Relaxed structures: Cd5S3SeTe

One point defect at a time was put into Cd5S3SeTe: Se-on-S antisite (site 2 of 3); Cd vacancy (site 4 of 5). The perfect cell has 30 atoms. Its lattice was held, and the atoms relaxed.

Cd5S3SeTe (Cm), relaxed in PBEsol:
{"group": "Cm", "cell": {"a": 7.347, "b": 4.242, "c": 17.565, "beta": 98.01}, "sites": [["Cd", "2a", 0.0971, 0.5, 0.7914], ["Cd", "2a", 0.2011, 0, 0.6033], ["Cd", "2a", 0.305, 0.5, 0.4153], ["Cd", "2a", 0.4037, 0, 0.2103], ["Cd", "2a", 0.4927, 0.5, 0.9783], ["S", "2a", 0.0487, 0.5, 0.6462], ["S", "2a", 0.1525, 0, 0.4578], ["S", "2a", 0.4448, 0.5, 0.8346], ["Se", "2a", 0.2547, 0.5, 0.2634], ["Te", "2a", 0.3497, 0, 0.0493]]}

A neutral Se-on-S antisite (site 2 of 3) in Cd5S3SeTe (Cm), 30-atom cell, relaxed in PBEsol:
30
Lattice="-6.3624 -3.6733 0 -6.3624 3.6733 0 2.1208 -1.2244 -17.3939" pbc="T T T"
Te -4.25 -2.453 -16.524
Te -6.363 1.234 -16.524
Te -2.114 1.22 -16.535
Cd -4.241 -2.45 -13.73
Cd -6.361 1.224 -13.73
Cd -2.119 1.223 -13.746
Se -8.481 -0.005 -12.824
Se -4.236 0.001 -12.824
Se -0.002 0.001 -12.821
Cd -8.484 -0.009 -10.188
Cd -4.234 0.005 -10.188
Cd -0.009 0.005 -10.186
S -6.353 -1.218 -9.46
S -2.122 -1.236 -9.46
S -4.252 2.455 -9.46
Cd -2.121 -1.303 -6.937
Cd -6.295 -1.185 -6.937
Cd -4.309 2.488 -6.937
Se -2.121 1.224 -6.162
S -4.242 -2.449 -6.14
S -6.362 1.225 -6.14
Cd -4.242 -2.449 -3.613
Cd -6.362 1.225 -3.613
Cd -2.122 1.225 -3.548
S -8.483 0.013 -2.853
S -4.252 -0.007 -2.853
S 0.01 -0.006 -2.853
Cd -8.481 0.014 -0.36
Cd -4.253 -0.009 -0.36
Cd 0.007 -0.004 -0.36

A neutral Cd vacancy (site 4 of 5) in Cd5S3SeTe (Cm), 30-atom cell, relaxed in PBEsol:
29
Lattice="-6.3624 -3.6733 0 -6.3624 3.6733 0 2.1208 -1.2244 -17.3939" pbc="T T T"
Te -4.24 -2.44 -16.472
Te -6.347 1.216 -16.469
Te -2.128 1.219 -16.472
Cd -4.243 -2.32 -13.57
Cd -6.251 1.16 -13.566
Cd -2.233 1.161 -13.57
Se -8.484 0 -12.834
Se -0.001 0.001 -12.834
Se -4.24 -0.001 -12.447
Cd -6.367 -3.666 -10.115
Cd -8.492 0.001 -10.115
S -10.611 -1.199 -9.522
S -6.388 -1.231 -9.522
S -2.099 -1.237 -9.52
Cd -6.356 -1.219 -7.042
Cd -2.126 -1.222 -7.039
Cd -4.243 2.44 -7.042
S -4.242 -2.447 -6.201
S -6.36 1.223 -6.194
S -2.122 1.224 -6.201
Cd -4.24 -2.448 -3.706
Cd -6.359 1.222 -3.698
Cd -2.121 1.223 -3.706
S -6.361 -3.671 -2.881
S -8.484 -0.002 -2.881
S -4.237 -0.003 -2.875
Cd -6.361 -3.668 -0.4
Cd -8.487 -0.004 -0.4
Cd -4.232 -0.005 -0.394
